Relaxed structures: AuCuSn2

The outermost plane of Sn on both faces of a (10-10) film of AuCuSn2 was replaced by Ag, In or Sb. The film has 8 atoms in its cell. They relaxed, at the in-plane lattice that an earlier step gave it.

A (10-10) film of AuCuSn2, about 8 Å thick, relaxed in PBE (VASP):
8
Lattice="4.316 0 0 0 5.3243 0 0 0 19.2236" pbc="T T F"
Sn 0 1.412 6.713
Au 2.158 5.272 7.741
Cu 2.158 2.601 7.826
Sn 0 3.865 8.846
Sn 2.158 1.46 10.378
Cu 0 2.724 11.398
Au 0 0.052 11.482
Sn 2.158 3.913 12.511

A (10-10) film of AuCuSn2, about 8 Å thick, with Ag for the outermost Sn, relaxed in PBE (VASP):
8
Lattice="4.316 0 0 0 5.3243 0 0 0 18.6908" pbc="T T F"
Ag 0 1.419 6.708
Cu 2.158 2.598 7.611
Au 2.158 5.288 7.651
Sn 0 3.807 8.516
Sn 2.158 1.517 10.174
Au 0 0.036 11.04
Cu 0 2.727 11.08
Ag 2.158 3.905 11.983

A (10-10) film of AuCuSn2, about 8 Å thick, with In for the outermost Sn, relaxed in PBE (VASP):
8
Lattice="4.316 0 0 0 5.3243 0 0 0 18.6908" pbc="T T F"
In 0 1.425 6.476
Cu 2.158 2.651 7.515
Au 2.158 5.307 7.535
Sn 0 3.843 8.646
Sn 2.158 1.482 10.045
Au 0 0.017 11.156
Cu 0 2.674 11.176
In 2.158 3.899 12.215

A (10-10) film of AuCuSn2, about 8 Å thick, with Sb for the outermost Sn, relaxed in PBE (VASP):
8
Lattice="4.316 0 0 0 5.3243 0 0 0 18.6908" pbc="T T F"
Sb 0 1.273 6.288
Au 2.158 5.071 7.336
Cu 2.158 2.355 7.547
Sn 0 3.672 8.414
Sn 2.158 1.652 10.277
Cu 0 2.97 11.144
Au 0 0.254 11.355
Sb 2.158 4.051 12.403
